Crystal record: Ba2CaHf3O9 (P4/mmm)

This crystal was modelled from Ba2CaTi3O9 (P4/mmm; itself made from BaTiO3 by substitution) by replacing Ti by Hf.

Method
VASP relaxed the cell in PBE, with PBE PAW potentials (O, Ca_sv, Ba_sv, Hf_pv), a 520 eV cutoff, Gaussian smearing of 0.02 eV. That geometry also served for LAK (VASP). A copy was also relaxed with the machine-learned potential MACE-MPA-0.

Computing times, on virtual CPUs of a shared server
Method | k-points | One run
PBE (VASP) | 7×7×2 | 5.8 min on 1 CPU
LAK (VASP) | 7×7×2 | 6.7 min on 2 CPUs
MACE-MPA-0 | n/a | under 1 s on 1 CPU
One run is the wall time to compute the 15-atom cell from scratch, at fixed geometry with those k-points, plus any analysis of its bands, orbitals and charges, which differs between methods.

A machine-learned potential finds that this structure, once disturbed, distorts and gains at least 11 meV per atom.

Properties
Property | Method and value
Band gap (eV) | PBE gives 3.58, LAK gives 4.34
Formation energy (eV/atom) | PBE gives −3.341, MACE-MPA-0 gives −3.486
Volume per atom (Å³) | PBE gives 14.48, MACE-MPA-0 gives 14.50
Bulk modulus (GPa) | MACE-MPA-0 gives 163
Harmonic-mean electron mass (m_e) | PBE gives 0.485

In PBE the gap is indirect; the valence edge is mainly O p; the conduction edge is mainly Hf d.

Stability
At 0 K, MACE-MPA-0 finds it unstable, with imaginary vibration at the zone centre (down to 131i cm⁻¹).

Structure
The crystal is tetragonal (P4/mmm). Its primitive cell in POSCAR format:
Ba2CaHf3O9
1.0
-4.1678 0 0
0 -4.1678 0
0 0 12.5026
O Ca Hf Ba
9 1 3 2
Direct
0.5 0 0.6583
0 0.5 0.6583
0 0 0.8315
0.5 0 0
0 0.5 0
0 0 0.1685
0.5 0 0.3417
0 0.5 0.3417
0 0 0.5
0.5 0.5 0.5
0 0 0.6618
0 0 0
0 0 0.3382
0.5 0.5 0.8306
0.5 0.5 0.1694

Hf has 6 O at 2.02 to 2.12 Å.